Computed properties of ZnIn2Se4 (P-42m)

The starting structure is a calculated one from the Alexandria database (agm002193863).

Method
PBEsol: plane-wave DFT (VASP), gave the structure
HSE06: hybrid DFT (VASP), relaxed for itself
PET-OMat-S: machine-learned potential, relaxed for itself
r2SCAN: meta-GGA DFT (GPAW), relaxed for itself

Computing times, on virtual CPUs of a shared Intel Xeon server
Method | k-points | One run
PBEsol (VASP) | 5×5×5 | not given
r2SCAN (GPAW) | 5×5×5 | 2.9 min on 2 CPUs
v2-sregTM (VASP) | 5×5×5 | not given
DD-RSH-CAM (VASP) | 3×3×3 | not given
HSE06 (VASP) | 3×3×3 | not given
PET-OMat-S | n/a | under 1 s on 1 CPU
One run is the wall time to compute the 7-atom cell from scratch, at fixed geometry with those k-points, plus any analysis of its bands, orbitals and charges, which differs between methods. One run of DD-RSH-CAM (VASP) leaves out the run for its permittivity. Semilocal runs correct the energies, forces and stresses of HSE06 (VASP) for a coarse k-mesh, and a single run's time leaves them out.

The HSE06 k-mesh is coarse, which can put its gap about 0.05 eV off.

Structure
The crystal is tetragonal (P-42m). Its primitive cell in extended XYZ format, in Å:
7
Lattice="5.7442 0 0 0 5.7442 0 0 0 5.6339" pbc="T T T"
Zn 0 0 0
Se 4.219 1.525 1.194
Se 1.525 1.525 4.44
Se 1.525 4.219 1.194
Se 4.219 4.219 4.44
In 0 2.872 2.817
In 2.872 0 2.817

Zn has 4 Se at 2.46 Å; In has 4 Se at 2.60 Å.

Properties
Property | PBEsol | HSE06 | PET-OMat-S | r2SCAN
Band gap (eV) | 0.88 | 1.85 | n/a | 1.38
Formation energy (eV/atom) | −0.558 | −0.733 | −0.601 | −0.756
Volume per atom (Å³) | 26.56 | 27.58 | 28.37 | 27.26
Bulk modulus (GPa) | 39 | n/a | 34 | 41
Harmonic-mean electron mass (m_e) | 0.108 | 0.151 | n/a | 0.145
Harmonic-mean hole mass (m_e) | 0.25 | 0.36 | n/a | 0.34
Shear modulus (GPa) | 20 | n/a | 18 | 22
Debye temperature from elasticity (K) | 215 | n/a | 205 | 222

In PBEsol the gap is direct; the valence edge is mainly Se p; the conduction edge is mainly In s, Se p and Se s.

Experiment
A sample of this composition has been made, with a cell that fits I-42m (quoted by Mantilla et al., 2004).

Stability
At 0 K, PBEsol finds no imaginary vibration at the zone centre.